Relaxed structures: InCuS

In InCuS, every Cu atom was replaced by Li, Na, Ag or Au. Each began in the structure of InCuS, and the atoms and the lattice relaxed within its symmetry.

InLiS (R-3m), unstable to distortion according to a learned potential, relaxed in PBEsol (Quantum ESPRESSO):
{"group": "R-3m", "cell": {"a": 6.222, "c": 24.887}, "sites": [["In", "3a", 0, 0, 0], ["In", "9e", 0, 0.5, 0], ["Li", "3b", 0, 0, 0.5], ["Li", "9d", 0, 0.5, 0.5], ["S", "6c", 0, 0, 0.1121], ["S", "6c", 0, 0, 0.4136]]}

InNaS (R-3m), unstable to distortion according to a learned potential, relaxed in PBEsol (Quantum ESPRESSO):
{"group": "R-3m", "cell": {"a": 6.483, "c": 26.649}, "sites": [["In", "3a", 0, 0, 0], ["In", "9e", 0, 0.5, 0], ["Na", "3b", 0, 0, 0.5], ["Na", "9d", 0, 0.5, 0.5], ["S", "6c", 0, 0, 0.1011], ["S", "6c", 0, 0, 0.4076]]}

InAgS (R-3m), unstable to distortion according to a learned potential, relaxed in PBEsol (Quantum ESPRESSO):
{"group": "R-3m", "cell": {"a": 6.124, "c": 26.149}, "sites": [["Ag", "3b", 0, 0, 0.5], ["Ag", "9d", 0, 0.5, 0.5], ["In", "3a", 0, 0, 0], ["In", "9e", 0, 0.5, 0], ["S", "6c", 0, 0, 0.1067], ["S", "6c", 0, 0, 0.4105]]}

InAuS (R-3m), unstable to distortion according to a learned potential, relaxed in PBEsol (Quantum ESPRESSO):
{"group": "R-3m", "cell": {"a": 6.166, "c": 25.959}, "sites": [["Au", "3b", 0, 0, 0.5], ["Au", "9d", 0, 0.5, 0.5], ["In", "3a", 0, 0, 0], ["In", "9e", 0, 0.5, 0], ["S", "6c", 0, 0, 0.1091], ["S", "6c", 0, 0, 0.4113]]}

InNaS (R-3m), held on the lattice of InCuS, relaxed in r2SCAN (VASP):
{"group": "R-3m", "cell": {"a": 6.121, "c": 24.862}, "sites": [["In", "3a", 0, 0, 0], ["In", "9e", 0, 0.5, 0], ["Na", "3b", 0, 0, 0.5], ["Na", "9d", 0, 0.5, 0.5], ["S", "6c", 0, 0, 0.1001], ["S", "6c", 0, 0, 0.4094]]}

InNaS (R-3m), held on the lattice of InCuS, relaxed in PBEsol (Quantum ESPRESSO):
{"group": "R-3m", "cell": {"a": 6.029, "c": 24.745}, "sites": [["In", "3a", 0, 0, 0], ["In", "9e", 0, 0.5, 0], ["Na", "3b", 0, 0, 0.5], ["Na", "9d", 0, 0.5, 0.5], ["S", "6c", 0, 0, 0.0991], ["S", "6c", 0, 0, 0.4094]]}
